Crystal record: Mo4BCP2 (P-3m1)

The starting structure is that of V2CP (P6_3/mmc), with V replaced by Mo and half of the C replaced by B in one ordered arrangement.

Structure relaxed by PBE in the program VASP. Relaxed separately: the machine-learned potential SevenNet-0.

Computing times, on virtual CPUs of a shared server
Method | k-points | One run
PBE (VASP) | 13×13×3 | 95 s on 1 CPU
r2SCAN (VASP) | 13×13×3 | 2.6 min on 2 CPUs
SevenNet-0 | n/a | under 1 s on 1 CPU
One run is the wall time to compute the 8-atom cell from scratch, at fixed geometry with those k-points, plus any analysis of its bands, orbitals and charges, which differs between methods.

The density of states is a broadened average over interpolated bands, and can be 20% or more from the value at the Fermi level itself. The formation energy's elemental references include diamond-cubic C and orthorhombic P.

The crystal is trigonal, P-3m1 (No. 164), with a = 3.203 Å, c = 11.542 Å. Its sites are B 1b (0, 0, 1/2); C 1a (0, 0, 0); P 2d (1/3, 2/3, 0.2484); Mo 2d (2/3, 1/3, 0.3959), 2d (2/3, 1/3, 0.0966).

Property | Method and value
Formation energy (eV/atom) | PBE gives −0.310, SevenNet-0 gives −0.525
Volume per atom (Å³) | PBE gives 12.82, SevenNet-0 gives 12.86
Bulk modulus (GPa) | SevenNet-0 gives 280
Density of states at E_F (states/eV per atom) | PBE gives 0.69
Highest phonon at Γ (cm⁻¹) | PBE gives 626, SevenNet-0 gives 584

It has no band gap in PBE, and the states at the Fermi level are mainly Mo d.

At 0 K, PBE finds no imaginary vibration at the zone centre.